Relaxed structures: Ga2Al4P3Sb3

The Al and Ga atoms of Ga2Al4P3Sb3 were arranged in different patterns on the sites that they share. All patterns used one cell of 12 atoms with 6 of these sites, and the atoms and the lattice relaxed.

Ga2Al4P3Sb3 (P-4m2), P-4m2 order with 22% unlike pairs, relaxed in HSE06 (VASP):
{"group": "P-4m2", "cell": {"a": 4.102, "c": 17.482}, "sites": [["Al", "2g", 0, 0.5, 0.4072], ["Al", "2g", 0, 0.5, 0.7411], ["Ga", "2g", 0, 0.5, 0.0744], ["P", "1b", 0.5, 0.5, 0], ["P", "2f", 0.5, 0.5, 0.3331], ["Sb", "1d", 0, 0, 0.5], ["Sb", "2e", 0, 0, 0.1661]]}

Ga2Al4P3Sb3 (P-4m2), P-4m2 order with 22% unlike pairs, relaxed in PBEsol (VASP):
{"group": "P-4m2", "cell": {"a": 4.097, "c": 17.438}, "sites": [["Al", "2g", 0, 0.5, 0.4067], ["Al", "2g", 0, 0.5, 0.7414], ["Ga", "2g", 0, 0.5, 0.0738], ["P", "1b", 0.5, 0.5, 0], ["P", "2f", 0.5, 0.5, 0.3326], ["Sb", "1d", 0, 0, 0.5], ["Sb", "2e", 0, 0, 0.1653]]}

Ga2Al4P3Sb3 (P-4m2), P-4m2 order with 22% unlike pairs, relaxed in r2SCAN (VASP):
{"group": "P-4m2", "cell": {"a": 4.105, "c": 17.485}, "sites": [["Al", "2g", 0, 0.5, 0.407], ["Al", "2g", 0, 0.5, 0.7413], ["Ga", "2g", 0, 0.5, 0.0741], ["P", "1b", 0.5, 0.5, 0], ["P", "2f", 0.5, 0.5, 0.3328], ["Sb", "1d", 0, 0, 0.5], ["Sb", "2e", 0, 0, 0.1657]]}

Ga2Al4P3Sb3 (P-4m2), P-4m2 order with 22% unlike pairs, relaxed in AM05 (SIESTA):
{"group": "P-4m2", "cell": {"a": 4.12, "c": 17.524}, "sites": [["Al", "2g", 0, 0.5, 0.4072], ["Al", "2g", 0, 0.5, 0.7413], ["Ga", "2g", 0, 0.5, 0.0744], ["P", "1b", 0.5, 0.5, 0], ["P", "2f", 0.5, 0.5, 0.3329], ["Sb", "1d", 0, 0, 0.5], ["Sb", "2e", 0, 0, 0.166]]}

Ga2Al4P3Sb3 (P-4m2), P-4m2 order with 44% unlike pairs, relaxed in HSE06 (VASP):
{"group": "P-4m2", "cell": {"a": 4.101, "c": 17.474}, "sites": [["Al", "2g", 0, 0.5, 0.0742], ["Al", "2g", 0, 0.5, 0.4073], ["Ga", "2g", 0, 0.5, 0.7413], ["P", "1b", 0.5, 0.5, 0], ["P", "2f", 0.5, 0.5, 0.3336], ["Sb", "1d", 0, 0, 0.5], ["Sb", "2e", 0, 0, 0.1669]]}

Ga2Al4P3Sb3 (P-4m2), P-4m2 order with 44% unlike pairs, relaxed in PBEsol (VASP):
{"group": "P-4m2", "cell": {"a": 4.098, "c": 17.438}, "sites": [["Al", "2g", 0, 0.5, 0.0741], ["Al", "2g", 0, 0.5, 0.4068], ["Ga", "2g", 0, 0.5, 0.7411], ["P", "1b", 0.5, 0.5, 0], ["P", "2f", 0.5, 0.5, 0.3333], ["Sb", "1d", 0, 0, 0.5], ["Sb", "2e", 0, 0, 0.1673]]}

Ga2Al4P3Sb3 (P-4m2), P-4m2 order with 44% unlike pairs, relaxed in r2SCAN (VASP):
{"group": "P-4m2", "cell": {"a": 4.106, "c": 17.482}, "sites": [["Al", "2g", 0, 0.5, 0.0741], ["Al", "2g", 0, 0.5, 0.407], ["Ga", "2g", 0, 0.5, 0.7412], ["P", "1b", 0.5, 0.5, 0], ["P", "2f", 0.5, 0.5, 0.3336], ["Sb", "1d", 0, 0, 0.5], ["Sb", "2e", 0, 0, 0.1671]]}

Ga2Al4P3Sb3 (P-4m2), P-4m2 order with 44% unlike pairs, relaxed in AM05 (SIESTA):
{"group": "P-4m2", "cell": {"a": 4.12, "c": 17.524}, "sites": [["Al", "2g", 0, 0.5, 0.0742], ["Al", "2g", 0, 0.5, 0.4073], ["Ga", "2g", 0, 0.5, 0.7413], ["P", "1b", 0.5, 0.5, 0], ["P", "2f", 0.5, 0.5, 0.3336], ["Sb", "1d", 0, 0, 0.5], ["Sb", "2e", 0, 0, 0.1669]]}

Ga2Al4P3Sb3 (Pmm2), relaxed in PBEsol (VASP):
{"group": "Pmm2", "cell": {"a": 4.096, "b": 4.1, "c": 17.437}, "sites": [["Al", "1b", 0, 0.5, 0.4064], ["Al", "1c", 0.5, 0, 0.2582], ["Al", "1c", 0.5, 0, 0.5928], ["Al", "1c", 0.5, 0, 0.9255], ["Ga", "1b", 0, 0.5, 0.0734], ["Ga", "1b", 0, 0.5, 0.7407], ["P", "1d", 0.5, 0.5, 0.3321], ["P", "1d", 0.5, 0.5, 0.6662], ["P", "1d", 0.5, 0.5, 0.9989], ["Sb", "1a", 0, 0, 0.1648], ["Sb", "1a", 0, 0, 0.4995], ["Sb", "1a", 0, 0, 0.8322]]}

Ga2Al4P3Sb3 (Pmm2), relaxed in r2SCAN (VASP):
{"group": "Pmm2", "cell": {"a": 4.105, "b": 4.106, "c": 17.482}, "sites": [["Al", "1b", 0, 0.5, 0.0746], ["Al", "1b", 0, 0.5, 0.4075], ["Al", "1b", 0, 0.5, 0.7418], ["Al", "1c", 0.5, 0, 0.5935], ["Ga", "1c", 0.5, 0, 0.2592], ["Ga", "1c", 0.5, 0, 0.9264], ["P", "1d", 0.5, 0.5, 0.0013], ["P", "1d", 0.5, 0.5, 0.3342], ["P", "1d", 0.5, 0.5, 0.6678], ["Sb", "1a", 0, 0, 0.1677], ["Sb", "1a", 0, 0, 0.5006], ["Sb", "1a", 0, 0, 0.8348]]}

Ga2Al4P3Sb3 (Pmm2), relaxed in AM05 (SIESTA):
{"group": "Pmm2", "cell": {"a": 4.119, "b": 4.121, "c": 17.524}, "sites": [["Al", "1b", 0, 0.5, 0.4067], ["Al", "1c", 0.5, 0, 0.2582], ["Al", "1c", 0.5, 0, 0.5922], ["Al", "1c", 0.5, 0, 0.9252], ["Ga", "1b", 0, 0.5, 0.0738], ["Ga", "1b", 0, 0.5, 0.7408], ["P", "1d", 0.5, 0.5, 0.3323], ["P", "1d", 0.5, 0.5, 0.6657], ["P", "1d", 0.5, 0.5, 0.9987], ["Sb", "1a", 0, 0, 0.1654], ["Sb", "1a", 0, 0, 0.4994], ["Sb", "1a", 0, 0, 0.8324]]}
